Relaxed structures: Pd2AuZn3

Biaxial strain was applied to Pd2AuZn3 in the (001) plane. Positive strain is tensile. The atoms and the rest of the lattice relaxed, so that the only stress is the imposed one.

Pd2AuZn3 (P4/mmm), relaxed in optB86b-vdW (VASP):
{"group": "P4/mmm", "cell": {"a": 2.944, "c": 10.153}, "sites": [["Au", "1a", 0, 0, 0], ["Pd", "2g", 0, 0, 0.3395], ["Zn", "1d", 0.5, 0.5, 0.5], ["Zn", "2h", 0.5, 0.5, 0.1787]]}

Pd2AuZn3 (P4/mmm), relaxed in vdW-DF3-opt1 (Quantum ESPRESSO):
{"group": "P4/mmm", "cell": {"a": 2.91, "c": 10.172}, "sites": [["Au", "1a", 0, 0, 0], ["Pd", "2g", 0, 0, 0.3396], ["Zn", "1d", 0.5, 0.5, 0.5], ["Zn", "2h", 0.5, 0.5, 0.1787]]}

Pd2AuZn3 (P4/mmm), +0.5% biaxial strain in the (001) plane, relaxed in r2SCAN (our DFT code):
{"group": "P4/mmm", "cell": {"a": 2.965, "c": 9.929}, "sites": [["Au", "1a", 0, 0, 0], ["Pd", "2g", 0, 0, 0.3396], ["Zn", "1d", 0.5, 0.5, 0.5], ["Zn", "2h", 0.5, 0.5, 0.1788]]}

Pd2AuZn3 (P4/mmm), +0.5% biaxial strain in the (001) plane, relaxed in PBEsol (our DFT code):
{"group": "P4/mmm", "cell": {"a": 2.924, "c": 10.021}, "sites": [["Au", "1a", 0, 0, 0], ["Pd", "2g", 0, 0, 0.3394], ["Zn", "1d", 0.5, 0.5, 0.5], ["Zn", "2h", 0.5, 0.5, 0.1783]]}

Pd2AuZn3 (P4/mmm), +0.5% biaxial strain in the (001) plane, relaxed in optB86b-vdW (VASP):
{"group": "P4/mmm", "cell": {"a": 2.959, "c": 10.062}, "sites": [["Au", "1a", 0, 0, 0], ["Pd", "2g", 0, 0, 0.3395], ["Zn", "1d", 0.5, 0.5, 0.5], ["Zn", "2h", 0.5, 0.5, 0.1786]]}

Pd2AuZn3 (P4/mmm), +0.5% biaxial strain in the (001) plane, relaxed in vdW-DF3-opt1 (Quantum ESPRESSO):
{"group": "P4/mmm", "cell": {"a": 2.924, "c": 10.085}, "sites": [["Au", "1a", 0, 0, 0], ["Pd", "2g", 0, 0, 0.3395], ["Zn", "1d", 0.5, 0.5, 0.5], ["Zn", "2h", 0.5, 0.5, 0.1786]]}

Pd2AuZn3 (P4/mmm), +0.5% biaxial strain in the (001) plane, relaxed in HSE06 (our DFT code):
{"group": "P4/mmm", "cell": {"a": 2.955, "c": 10.185}, "sites": [["Au", "1a", 0, 0, 0], ["Pd", "2g", 0, 0, 0.34], ["Zn", "1d", 0.5, 0.5, 0.5], ["Zn", "2h", 0.5, 0.5, 0.1799]]}

Pd2AuZn3 (P4/mmm), +1% biaxial strain in the (001) plane, relaxed in r2SCAN (our DFT code):
{"group": "P4/mmm", "cell": {"a": 2.98, "c": 9.852}, "sites": [["Au", "1a", 0, 0, 0], ["Pd", "2g", 0, 0, 0.3397], ["Zn", "1d", 0.5, 0.5, 0.5], ["Zn", "2h", 0.5, 0.5, 0.1788]]}

Pd2AuZn3 (P4/mmm), +1% biaxial strain in the (001) plane, relaxed in PBEsol (our DFT code):
{"group": "P4/mmm", "cell": {"a": 2.939, "c": 9.935}, "sites": [["Au", "1a", 0, 0, 0], ["Pd", "2g", 0, 0, 0.3394], ["Zn", "1d", 0.5, 0.5, 0.5], ["Zn", "2h", 0.5, 0.5, 0.1782]]}

Pd2AuZn3 (P4/mmm), +1% biaxial strain in the (001) plane, relaxed in optB86b-vdW (VASP):
{"group": "P4/mmm", "cell": {"a": 2.974, "c": 9.983}, "sites": [["Au", "1a", 0, 0, 0], ["Pd", "2g", 0, 0, 0.3395], ["Zn", "1d", 0.5, 0.5, 0.5], ["Zn", "2h", 0.5, 0.5, 0.1786]]}

Pd2AuZn3 (P4/mmm), +1% biaxial strain in the (001) plane, relaxed in vdW-DF3-opt1 (Quantum ESPRESSO):
{"group": "P4/mmm", "cell": {"a": 2.939, "c": 9.993}, "sites": [["Au", "1a", 0, 0, 0], ["Pd", "2g", 0, 0, 0.3395], ["Zn", "1d", 0.5, 0.5, 0.5], ["Zn", "2h", 0.5, 0.5, 0.1785]]}

Pd2AuZn3 (P4/mmm), +1% biaxial strain in the (001) plane, relaxed in HSE06 (our DFT code):
{"group": "P4/mmm", "cell": {"a": 2.969, "c": 10.104}, "sites": [["Au", "1a", 0, 0, 0], ["Pd", "2g", 0, 0, 0.3399], ["Zn", "1d", 0.5, 0.5, 0.5], ["Zn", "2h", 0.5, 0.5, 0.1795]]}

Pd2AuZn3 (P4/mmm), +1.5% biaxial strain in the (001) plane, relaxed in r2SCAN (our DFT code):
{"group": "P4/mmm", "cell": {"a": 2.995, "c": 9.744}, "sites": [["Au", "1a", 0, 0, 0], ["Pd", "2g", 0, 0, 0.3395], ["Zn", "1d", 0.5, 0.5, 0.5], ["Zn", "2h", 0.5, 0.5, 0.1785]]}

Pd2AuZn3 (P4/mmm), +1.5% biaxial strain in the (001) plane, relaxed in PBEsol (our DFT code):
{"group": "P4/mmm", "cell": {"a": 2.953, "c": 9.857}, "sites": [["Au", "1a", 0, 0, 0], ["Pd", "2g", 0, 0, 0.3394], ["Zn", "1d", 0.5, 0.5, 0.5], ["Zn", "2h", 0.5, 0.5, 0.1781]]}

Pd2AuZn3 (P4/mmm), +1.5% biaxial strain in the (001) plane, relaxed in optB86b-vdW (VASP):
{"group": "P4/mmm", "cell": {"a": 2.988, "c": 9.911}, "sites": [["Au", "1a", 0, 0, 0], ["Pd", "2g", 0, 0, 0.3395], ["Zn", "1d", 0.5, 0.5, 0.5], ["Zn", "2h", 0.5, 0.5, 0.1786]]}

Pd2AuZn3 (P4/mmm), +1.5% biaxial strain in the (001) plane, relaxed in vdW-DF3-opt1 (Quantum ESPRESSO):
{"group": "P4/mmm", "cell": {"a": 2.954, "c": 9.909}, "sites": [["Au", "1a", 0, 0, 0], ["Pd", "2g", 0, 0, 0.3395], ["Zn", "1d", 0.5, 0.5, 0.5], ["Zn", "2h", 0.5, 0.5, 0.1784]]}

Pd2AuZn3 (P4/mmm), +1.5% biaxial strain in the (001) plane, relaxed in HSE06 (our DFT code):
{"group": "P4/mmm", "cell": {"a": 2.984, "c": 9.947}, "sites": [["Au", "1a", 0, 0, 0], ["Pd", "2g", 0, 0, 0.3392], ["Zn", "1d", 0.5, 0.5, 0.5], ["Zn", "2h", 0.5, 0.5, 0.1782]]}

Pd2AuZn3 (P4/mmm), +1.5% biaxial strain in the (001) plane, other dimensions held, relaxed in r2SCAN (our DFT code):
{"group": "P4/mmm", "cell": {"a": 2.995, "c": 10.006}, "sites": [["Au", "1a", 0, 0, 0], ["Pd", "2g", 0, 0, 0.3399], ["Zn", "1d", 0.5, 0.5, 0.5], ["Zn", "2h", 0.5, 0.5, 0.1795]]}

Pd2AuZn3 (P4/mmm), +1.5% biaxial strain in the (001) plane, other dimensions held, relaxed in PBEsol (our DFT code):
{"group": "P4/mmm", "cell": {"a": 2.953, "c": 10.112}, "sites": [["Au", "1a", 0, 0, 0], ["Pd", "2g", 0, 0, 0.3397], ["Zn", "1d", 0.5, 0.5, 0.5], ["Zn", "2h", 0.5, 0.5, 0.179]]}

Pd2AuZn3 (P4/mmm), +1.5% biaxial strain in the (001) plane, other dimensions held, relaxed in optB86b-vdW (VASP):
{"group": "P4/mmm", "cell": {"a": 2.988, "c": 10.153}, "sites": [["Au", "1a", 0, 0, 0], ["Pd", "2g", 0, 0, 0.3397], ["Zn", "1d", 0.5, 0.5, 0.5], ["Zn", "2h", 0.5, 0.5, 0.1793]]}

Pd2AuZn3 (P4/mmm), +1.5% biaxial strain in the (001) plane, other dimensions held, relaxed in vdW-DF3-opt1 (Quantum ESPRESSO):
{"group": "P4/mmm", "cell": {"a": 2.954, "c": 10.173}, "sites": [["Au", "1a", 0, 0, 0], ["Pd", "2g", 0, 0, 0.3398], ["Zn", "1d", 0.5, 0.5, 0.5], ["Zn", "2h", 0.5, 0.5, 0.1792]]}

Pd2AuZn3 (P4/mmm), +1.5% biaxial strain in the (001) plane, other dimensions held, relaxed in HSE06 (our DFT code):
{"group": "P4/mmm", "cell": {"a": 2.984, "c": 10.255}, "sites": [["Au", "1a", 0, 0, 0], ["Pd", "2g", 0, 0, 0.3403], ["Zn", "1d", 0.5, 0.5, 0.5], ["Zn", "2h", 0.5, 0.5, 0.1805]]}
